Relaxed structures: Li2UN2

One point defect at a time was put into Li2UN2: Li vacancy; U vacancy; Li-on-U antisite. The perfect cell has 30 atoms. In each cell the atoms and the lattice relaxed.

Li2UN2 (P-3m1), spin-polarized, relaxed in r2SCAN (VASP):
{"group": "P-3m1", "cell": {"a": 3.473, "c": 5.538}, "sites": [["Li", "2d", "1/3", "2/3", 0.3957], ["N", "2d", "1/3", "2/3", 0.77], ["U", "1a", 0, 0, 0]]}

A neutral Li vacancy in Li2UN2 (P-3m1), 30-atom cell, spin-polarized, relaxed in PBEsol (our DFT code):
{"group": "P31m", "cell": {"a": 6.01, "c": 10.811}, "sites": [["Li", "1a", 0, 0, 0.1967], ["Li", "2b", "1/3", "2/3", 0.1991], ["Li", "2b", "1/3", "2/3", 0.7028], ["Li", "3c", 0, 0.281, 0.7878], ["Li", "3c", 0, 0.334, 0.3052], ["N", "1a", 0, 0, 0.3867], ["N", "1a", 0, 0, 0.8966], ["N", "2b", "1/3", "2/3", 0.3935], ["N", "2b", "1/3", "2/3", 0.8915], ["N", "3c", 0, 0.3328, 0.1121], ["N", "3c", 0, 0.3592, 0.6081], ["U", "3c", 0, 0.6635, 0.9994], ["U", "3c", 0, 0.6733, 0.5041]]}

A neutral U vacancy in Li2UN2 (P-3m1), 30-atom cell, spin-polarized, relaxed in PBEsol (our DFT code):
{"group": "P-31m", "cell": {"a": 5.982, "c": 10.711}, "sites": [["Li", "6k", 0, 0.2763, 0.1734], ["Li", "6k", 0, 0.3686, 0.7051], ["N", "6k", 0, 0.3308, 0.3882], ["N", "6k", 0, 0.3831, 0.8899], ["U", "1b", 0, 0, 0.5], ["U", "2c", "1/3", "2/3", 0], ["U", "2d", "1/3", "2/3", 0.5]]}

A neutral U vacancy in Li2UN2 (P-3m1), 30-atom cell, spin-polarized, relaxed in r2SCAN (VASP):
{"group": "P-31m", "cell": {"a": 6.044, "c": 10.827}, "sites": [["Li", "6k", 0, 0.2756, 0.1686], ["Li", "6k", 0, 0.3727, 0.7083], ["N", "6k", 0, 0.3351, 0.3902], ["N", "6k", 0, 0.3815, 0.8884], ["U", "1b", 0, 0, 0.5], ["U", "2c", "1/3", "2/3", 0], ["U", "2d", "1/3", "2/3", 0.5]]}

A neutral Li-on-U antisite in Li2UN2 (P-3m1), 30-atom cell, spin-polarized, relaxed in PBEsol (our DFT code):
{"group": "P-31m", "cell": {"a": 5.943, "c": 10.798}, "sites": [["Li", "1a", 0, 0, 0], ["Li", "6k", 0, 0.2987, 0.1853], ["Li", "6k", 0, 0.3565, 0.702], ["N", "6k", 0, 0.3313, 0.3859], ["N", "6k", 0, 0.3653, 0.8902], ["U", "1b", 0, 0, 0.5], ["U", "2c", "1/3", "2/3", 0], ["U", "2d", "1/3", "2/3", 0.5]]}

A neutral Li-on-U antisite in Li2UN2 (P-3m1), 30-atom cell, spin-polarized, relaxed in r2SCAN (VASP):
{"group": "P-31m", "cell": {"a": 5.973, "c": 10.889}, "sites": [["Li", "1a", 0, 0, 0], ["Li", "6k", 0, 0.2994, 0.1831], ["Li", "6k", 0, 0.3578, 0.7039], ["N", "6k", 0, 0.3312, 0.3854], ["N", "6k", 0, 0.3635, 0.8881], ["U", "1b", 0, 0, 0.5], ["U", "2c", "1/3", "2/3", 0], ["U", "2d", "1/3", "2/3", 0.5]]}
